Relaxed structures: CSe2

In CSe2 at 3 GPa, every Se atom was replaced by S or Te. Each began in the structure of CSe2, and the atoms and the lattice relaxed at 3 GPa within its symmetry.

CSe2 (Cmce), at 3 GPa, relaxed in r2SCAN+D3(BJ) (our DFT code):
{"group": "Cmce", "cell": {"a": 5.973, "b": 5.409, "c": 8.649}, "sites": [["C", "4a", 0, 0, 0], ["Se", "8f", 0, 0.2311, 0.8684]]}

CSe2 (Cmce), at 3 GPa, relaxed in rVV10 (VASP):
{"group": "Cmce", "cell": {"a": 5.967, "b": 5.411, "c": 8.683}, "sites": [["C", "4a", 0, 0, 0], ["Se", "8f", 0, 0.2343, 0.8663]]}

CS2 (Cmce), at 3 GPa, relaxed in rVV10 (VASP):
{"group": "Cmce", "cell": {"a": 5.678, "b": 5.075, "c": 8.542}, "sites": [["C", "4a", 0, 0, 0], ["S", "8f", 0, 0.2173, 0.871]]}

CTe2 (Cmce), at 3 GPa, relaxed in r2SCAN+D3(BJ) (our DFT code):
{"group": "Cmce", "cell": {"a": 6.164, "b": 5.885, "c": 8.835}, "sites": [["C", "4a", 0, 0, 0], ["Te", "8f", 0, 0.2498, 0.8614]]}

CTe2 (Cmce), at 3 GPa, relaxed in rVV10 (VASP):
{"group": "Cmce", "cell": {"a": 6.215, "b": 5.916, "c": 8.906}, "sites": [["C", "4a", 0, 0, 0], ["Te", "8f", 0, 0.2465, 0.361]]}
